Relaxed structures: As2O3

A uniaxial stress strained As2O3 along [1-100]. Positive strain is tensile. The atoms and the rest of the lattice relaxed, so that the only stress is the imposed one.

As2O3 (R3m), relaxed in rVV10 (our DFT code) (doubtful: it relaxed to a cell whose proportions differ from the given one's by over 8%):
{"group": "R3m", "cell": {"a": 5.431, "c": 10.586}, "sites": [["As", "3a", 0, 0, 0.3288], ["As", "3a", 0, 0, 0.9944], ["O", "9b", 0.0011, 0.5005, 0.7541]]}

As2O3 (R3m), relaxed in rev-vdW-DF2 (Quantum ESPRESSO) (doubtful: it relaxed to a cell whose proportions differ from the given one's by over 8%):
{"group": "R3m", "cell": {"a": 5.415, "c": 10.595}, "sites": [["As", "3a", 0, 0, 0.3282], ["As", "3a", 0, 0, 0.994], ["O", "9b", 0.001, 0.5005, 0.7545]]}

As2O3 (R3m), relaxed in SCAN+rVV10 (VASP):
{"group": "R3m", "cell": {"a": 5.315, "c": 10.844}, "sites": [["As", "3a", 0, 0, 0.3308], ["As", "3a", 0, 0, 0.9973], ["O", "9b", 0.0003, 0.5001, 0.7525]]}

As2O3 (R3m), relaxed in LDA (CP2K) (doubtful: it relaxed to a cell whose proportions differ from the given one's by over 8%):
{"group": "R3m", "cell": {"a": 5.312, "c": 10.022}, "sites": [["As", "3a", 0, 0, 0.3243], ["As", "3a", 0, 0, 0.9912], ["O", "9b", 0.0006, 0.5003, 0.7567]]}

As2O3 (R3m), -1% uniaxial strain along [1-100], relaxed in HSE06+D3 (VASP) (doubtful: two programs disagree under rVV10):
{"group": "Cm", "cell": {"a": 8.187, "b": 5.322, "c": 4.871, "beta": 119.85}, "sites": [["As", "2a", 0.0002, 0, 0.0036], ["As", "2a", 0.1647, 0.5, 0.3322], ["O", "2a", 0.2501, 0.5, 0.7494], ["O", "4b", 0.4996, 0.2501, 0.2502]]}

As2O3 (R3m), -1% uniaxial strain along [1-100], relaxed in rVV10 (our DFT code) (doubtful: it relaxed to a cell whose proportions differ from the given one's by over 8%):
{"group": "Cm", "cell": {"a": 7.717, "b": 5.454, "c": 4.716, "beta": 115.12}, "sites": [["As", "2a", 0.0068, 0, 0.9971], ["As", "2a", 0.1703, 0.5, 0.3269], ["O", "2a", 0.2466, 0.5, 0.7541], ["O", "4b", 0.4953, 0.2509, 0.2538]]}

As2O3 (R3m), -1% uniaxial strain along [1-100], relaxed in r2SCAN+D3(BJ) (our DFT code) (doubtful: two programs disagree under rVV10):
{"group": "Cm", "cell": {"a": 8.01, "b": 5.319, "c": 4.798, "beta": 118.67}, "sites": [["As", "2a", 0.0019, 0, 0.0019], ["As", "2a", 0.1665, 0.5, 0.3307], ["O", "2a", 0.249, 0.5, 0.7505], ["O", "4b", 0.4985, 0.2501, 0.2513]]}

As2O3 (R3m), -1% uniaxial strain along [1-100], relaxed in rev-vdW-DF2 (Quantum ESPRESSO) (doubtful: it relaxed to a cell whose proportions differ from the given one's by over 8%):
{"group": "Cm", "cell": {"a": 7.719, "b": 5.438, "c": 4.713, "beta": 115.31}, "sites": [["As", "2a", 0.0072, 0, 0.9967], ["As", "2a", 0.1709, 0.5, 0.3264], ["O", "2a", 0.2461, 0.5, 0.7544], ["O", "4b", 0.495, 0.2508, 0.2541]]}

As2O3 (R3m), -1% uniaxial strain along [1-100], relaxed in SCAN+rVV10 (VASP):
{"group": "Cm", "cell": {"a": 7.849, "b": 5.338, "c": 4.736, "beta": 117.33}, "sites": [["As", "2a", 0.004, 0, 0], ["As", "2a", 0.1682, 0.5, 0.3287], ["O", "2a", 0.2479, 0.5, 0.7518], ["O", "4b", 0.4971, 0.2503, 0.2526]]}

As2O3 (R3m), -1% uniaxial strain along [1-100], relaxed in LDA (CP2K) (doubtful: it relaxed to a cell whose proportions differ from the given one's by over 8%):
{"group": "Cm", "cell": {"a": 7.344, "b": 5.333, "c": 4.534, "beta": 113.54}, "sites": [["As", "2a", 0.01, 0, 0.9939], ["As", "2a", 0.1749, 0.5, 0.3228], ["O", "2a", 0.2436, 0.5, 0.7561], ["O", "4b", 0.4929, 0.2506, 0.2564]]}

As2O3 (R3m), -2% uniaxial strain along [1-100], relaxed in HSE06+D3 (VASP) (doubtful: two programs disagree under rVV10):
{"group": "Cm", "cell": {"a": 8.185, "b": 5.346, "c": 4.865, "beta": 120.47}, "sites": [["As", "2a", 0.0016, 0, 0.0064], ["As", "2a", 0.1636, 0.5, 0.33], ["O", "2a", 0.2504, 0.5, 0.7487], ["O", "4b", 0.4993, 0.2501, 0.2503]]}

As2O3 (R3m), -2% uniaxial strain along [1-100], relaxed in rVV10 (our DFT code) (doubtful: it relaxed to a cell whose proportions differ from the given one's by over 8%):
{"group": "Cm", "cell": {"a": 7.71, "b": 5.478, "c": 4.711, "beta": 115.81}, "sites": [["As", "2a", 0.0082, 0, 0], ["As", "2a", 0.1693, 0.5, 0.3249], ["O", "2a", 0.2468, 0.5, 0.7529], ["O", "4b", 0.495, 0.2511, 0.254]]}

As2O3 (R3m), -2% uniaxial strain along [1-100], relaxed in r2SCAN+D3(BJ) (our DFT code) (doubtful: two programs disagree under rVV10):
{"group": "Cm", "cell": {"a": 8.003, "b": 5.344, "c": 4.792, "beta": 119.3}, "sites": [["As", "2a", 0.0034, 0, 0.0047], ["As", "2a", 0.1654, 0.5, 0.3285], ["O", "2a", 0.2492, 0.5, 0.7496], ["O", "4b", 0.4982, 0.2502, 0.2514]]}

As2O3 (R3m), -2% uniaxial strain along [1-100], relaxed in rev-vdW-DF2 (Quantum ESPRESSO) (doubtful: it relaxed to a cell whose proportions differ from the given one's by over 8%):
{"group": "Cm", "cell": {"a": 7.713, "b": 5.462, "c": 4.709, "beta": 116.01}, "sites": [["As", "2a", 0.0085, 0, 0.9995], ["As", "2a", 0.17, 0.5, 0.3244], ["O", "2a", 0.2462, 0.5, 0.7533], ["O", "4b", 0.4948, 0.251, 0.2542]]}

As2O3 (R3m), -2% uniaxial strain along [1-100], relaxed in SCAN+rVV10 (VASP):
{"group": "Cm", "cell": {"a": 7.844, "b": 5.363, "c": 4.731, "beta": 117.99}, "sites": [["As", "2a", 0.0054, 0, 0.0029], ["As", "2a", 0.1671, 0.5, 0.3265], ["O", "2a", 0.2482, 0.5, 0.7508], ["O", "4b", 0.4968, 0.2505, 0.2527]]}

As2O3 (R3m), -2% uniaxial strain along [1-100], relaxed in LDA (CP2K) (doubtful: it relaxed to a cell whose proportions differ from the given one's by over 8%):
{"group": "Cm", "cell": {"a": 7.34, "b": 5.356, "c": 4.531, "beta": 114.28}, "sites": [["As", "2a", 0.0114, 0, 0.9969], ["As", "2a", 0.1738, 0.5, 0.3207], ["O", "2a", 0.2439, 0.5, 0.7546], ["O", "4b", 0.4926, 0.2509, 0.2567]]}

As2O3 (R3m), -3% uniaxial strain along [1-100], relaxed in HSE06+D3 (VASP) (doubtful: two programs disagree under rVV10):
{"group": "Cm", "cell": {"a": 8.18, "b": 5.372, "c": 4.858, "beta": 121.09}, "sites": [["As", "2a", 0.0031, 0, 0.0094], ["As", "2a", 0.1624, 0.5, 0.3275], ["O", "2a", 0.2507, 0.5, 0.7479], ["O", "4b", 0.499, 0.2502, 0.2505]]}

As2O3 (R3m), -3% uniaxial strain along [1-100], relaxed in rVV10 (our DFT code) (doubtful: it relaxed to a cell whose proportions differ from the given one's by over 8%):
{"group": "Cm", "cell": {"a": 7.702, "b": 5.503, "c": 4.706, "beta": 116.48}, "sites": [["As", "2a", 0.0096, 0, 0.003], ["As", "2a", 0.1681, 0.5, 0.3225], ["O", "2a", 0.2472, 0.5, 0.7517], ["O", "4b", 0.4947, 0.2513, 0.2542]]}

As2O3 (R3m), -3% uniaxial strain along [1-100], relaxed in r2SCAN+D3(BJ) (our DFT code) (doubtful: two programs disagree under rVV10):
{"group": "Cm", "cell": {"a": 7.996, "b": 5.37, "c": 4.787, "beta": 119.93}, "sites": [["As", "2a", 0.0049, 0, 0.0077], ["As", "2a", 0.1642, 0.5, 0.3261], ["O", "2a", 0.2496, 0.5, 0.7487], ["O", "4b", 0.4978, 0.2503, 0.2516]]}

As2O3 (R3m), -3% uniaxial strain along [1-100], relaxed in rev-vdW-DF2 (Quantum ESPRESSO) (doubtful: it relaxed to a cell whose proportions differ from the given one's by over 8%):
{"group": "Cm", "cell": {"a": 7.706, "b": 5.487, "c": 4.704, "beta": 116.69}, "sites": [["As", "2a", 0.01, 0, 0.0024], ["As", "2a", 0.1688, 0.5, 0.3222], ["O", "2a", 0.2464, 0.5, 0.7522], ["O", "4b", 0.4945, 0.2512, 0.2544]]}

As2O3 (R3m), -3% uniaxial strain along [1-100], relaxed in SCAN+rVV10 (VASP):
{"group": "Cm", "cell": {"a": 7.839, "b": 5.388, "c": 4.726, "beta": 118.65}, "sites": [["As", "2a", 0.0069, 0, 0.006], ["As", "2a", 0.1659, 0.5, 0.3241], ["O", "2a", 0.2485, 0.5, 0.7497], ["O", "4b", 0.4965, 0.2506, 0.253]]}

As2O3 (R3m), -3% uniaxial strain along [1-100], relaxed in LDA (CP2K) (doubtful: it relaxed to a cell whose proportions differ from the given one's by over 8%):
{"group": "Cm", "cell": {"a": 7.331, "b": 5.379, "c": 4.531, "beta": 115.02}, "sites": [["As", "2a", 0.0128, 0, 0.9999], ["As", "2a", 0.1728, 0.5, 0.319], ["O", "2a", 0.244, 0.5, 0.7533], ["O", "4b", 0.4923, 0.2511, 0.2567]]}

As2O3 (R3m), -3% uniaxial strain along [1-100], other dimensions held, relaxed in HSE06+D3 (VASP) (doubtful: two programs disagree under rVV10):
{"group": "Cm", "cell": {"a": 8.156, "b": 5.298, "c": 4.82, "beta": 120.67}, "sites": [["As", "2a", 0.0024, 0, 0.0058], ["As", "2a", 0.1637, 0.5, 0.3278], ["O", "2a", 0.2505, 0.5, 0.7491], ["O", "4b", 0.4989, 0.2501, 0.2516]]}

As2O3 (R3m), -3% uniaxial strain along [1-100], other dimensions held, relaxed in rVV10 (our DFT code) (doubtful: it relaxed to a cell whose proportions differ from the given one's by over 8%):
{"group": "Cm", "cell": {"a": 7.685, "b": 5.431, "c": 4.658, "beta": 115.93}, "sites": [["As", "2a", 0.009, 0, 0.9991], ["As", "2a", 0.1691, 0.5, 0.3221], ["O", "2a", 0.2471, 0.5, 0.7534], ["O", "4b", 0.4945, 0.2511, 0.2556]]}

As2O3 (R3m), -3% uniaxial strain along [1-100], other dimensions held, relaxed in r2SCAN+D3(BJ) (our DFT code) (doubtful: two programs disagree under rVV10):
{"group": "Cm", "cell": {"a": 7.978, "b": 5.297, "c": 4.745, "beta": 119.48}, "sites": [["As", "2a", 0.0041, 0, 0.004], ["As", "2a", 0.1653, 0.5, 0.3261], ["O", "2a", 0.2494, 0.5, 0.7501], ["O", "4b", 0.4977, 0.2502, 0.2527]]}

As2O3 (R3m), -3% uniaxial strain along [1-100], other dimensions held, relaxed in rev-vdW-DF2 (Quantum ESPRESSO) (doubtful: it relaxed to a cell whose proportions differ from the given one's by over 8%):
{"group": "Cm", "cell": {"a": 7.688, "b": 5.415, "c": 4.655, "beta": 116.12}, "sites": [["As", "2a", 0.0094, 0, 0.9985], ["As", "2a", 0.1698, 0.5, 0.3216], ["O", "2a", 0.2465, 0.5, 0.7538], ["O", "4b", 0.4943, 0.2509, 0.2559]]}

As2O3 (R3m), -3% uniaxial strain along [1-100], other dimensions held, relaxed in SCAN+rVV10 (VASP):
{"group": "Cm", "cell": {"a": 7.819, "b": 5.315, "c": 4.683, "beta": 118.15}, "sites": [["As", "2a", 0.0062, 0, 0.0022], ["As", "2a", 0.1669, 0.5, 0.3238], ["O", "2a", 0.2485, 0.5, 0.7512], ["O", "4b", 0.4963, 0.2505, 0.2542]]}

As2O3 (R3m), -3% uniaxial strain along [1-100], other dimensions held, relaxed in LDA (CP2K) (doubtful: it relaxed to a cell whose proportions differ from the given one's by over 8%):
{"group": "Cm", "cell": {"a": 7.314, "b": 5.312, "c": 4.473, "beta": 114.32}, "sites": [["As", "2a", 0.0122, 0, 0.9957], ["As", "2a", 0.1737, 0.5, 0.3179], ["O", "2a", 0.2442, 0.5, 0.7553], ["O", "4b", 0.4921, 0.2507, 0.2584]]}
